Relaxed structures: SnZn3Hf4O12

In SnZn3Hf4O12, a fraction x of the Zn atoms was replaced by Ca. Every composition used one cell of 20 atoms with 3 of these sites, and the atoms and the lattice relaxed.

SnZn3Hf4O12 (Im-3), unstable to distortion according to a learned potential, relaxed in PBEsol (Quantum ESPRESSO):
{"group": "Im-3", "cell": {"a": 7.796}, "sites": [["Hf", "8c", 0.25, 0.25, 0.25], ["O", "24g", 0, 0.177, 0.3085], ["Sn", "2a", 0, 0, 0], ["Zn", "6b", 0, 0, 0.5]]}
